Relaxed structures: La2NiSnO6

Films of La2NiSnO6 with (010) faces were cut to different thicknesses. Each has the bulk's composition, and bare surfaces. Indices refer to the conventional cell of the ordered crystal (P21/c). The in-plane lattice was held at the bulk's, and all atoms relaxed.

The (010) surface of La2NiSnO6 (P21/c), 5.8 Å film, spin-polarized, relaxed in PBE:
20
Lattice="5.655 0.0001 0 -0.0733 8.0646 0 0 0 18.305" pbc="T T F"
O 1.69 3.899 6.658
O 1.792 0.162 6.854
La 2.593 6.158 7.277
O 5.108 1.986 7.65
La 2.73 2.005 7.848
Sn 0.077 3.933 7.848
Ni 0.163 0.076 7.962
O 0.397 6.027 7.995
O 3.853 4.417 8.531
O 3.886 7.628 8.714
O 1.095 3.596 9.591
O 1.063 0.385 9.774
O 3.261 1.994 10.31
Ni 2.954 4.108 10.343
La 5.521 6.038 10.457
Sn 2.868 7.965 10.457
O 2.244 6.018 10.655
La 5.457 2.126 11.028
O 4.583 4.195 11.451
O 4.481 7.931 11.647

The (010) surface of La2NiSnO6 (P21/c), 8.7 Å film, spin-polarized, relaxed in PBE:
30
Lattice="5.655 0.0001 0 -0.0733 8.0646 0 0 0 21.2152" pbc="T T F"
O 1.825 3.899 6.713
O 1.918 0.17 6.795
La 2.691 6.184 7.337
O 5.133 1.995 7.489
Ni 0.201 0.113 7.78
Sn 0.115 3.927 7.763
O 0.37 6.055 7.779
La 2.803 1.994 7.903
O 3.982 4.442 8.68
O 3.886 7.655 8.855
O 1.088 0.366 9.539
O 1.089 3.635 9.543
La 5.496 6.065 10.217
O 3.354 2.018 10.439
Sn 2.828 0 10.608
Ni 2.791 4.032 10.608
O 2.228 6.047 10.776
La 0.086 2 10.998
O 4.493 4.429 11.672
O 4.493 7.698 11.677
O 1.696 0.41 12.361
O 1.6 3.622 12.535
La 2.779 6.071 13.312
O 5.212 2.009 13.436
Ni 5.38 7.951 13.435
Sn 5.466 4.138 13.453
O 0.448 6.069 13.726
La 2.891 1.881 13.878
O 3.664 7.895 14.42
O 3.757 4.166 14.502

The (010) surface of La2NiSnO6 (P21/c), 11.6 Å film, spin-polarized, relaxed in PBE:
40
Lattice="5.655 0.0001 0 -0.0733 8.0646 0 0 0 24.1254" pbc="T T F"
O 1.795 3.907 6.711
O 1.878 0.154 6.81
La 2.648 6.171 7.384
O 5.098 1.998 7.455
Ni 0.162 0.109 7.796
Sn 0.077 3.924 7.76
O 0.322 6.044 7.798
La 2.767 1.994 7.864
O 3.954 4.437 8.715
O 3.884 7.662 8.857
O 1.05 3.609 9.528
O 1.048 0.356 9.56
La 5.457 6.052 10.245
O 3.349 2.015 10.366
Sn 2.818 0.02 10.59
Ni 2.781 3.998 10.575
O 2.221 6.045 10.687
La 0.02 1.998 10.992
O 4.484 4.435 11.775
O 4.423 7.656 11.763
O 1.693 0.403 12.35
O 1.633 3.624 12.362
La 2.811 6.03 13.133
O 5.085 2.013 13.438
Sn 5.609 4.052 13.536
Ni 5.571 8.03 13.55
O 0.485 6.048 13.759
La 2.666 2.019 13.88
O 3.839 4.388 14.565
O 3.841 7.641 14.598
O 1.093 3.629 15.268
O 1.163 0.404 15.41
O 3.186 2.012 16.328
Ni 2.953 4.141 16.33
La 5.558 6.026 16.261
Sn 2.868 7.956 16.365
La 5.512 2.139 16.741
O 2.234 6.03 16.67
O 4.669 4.186 17.315
O 4.586 7.939 17.414
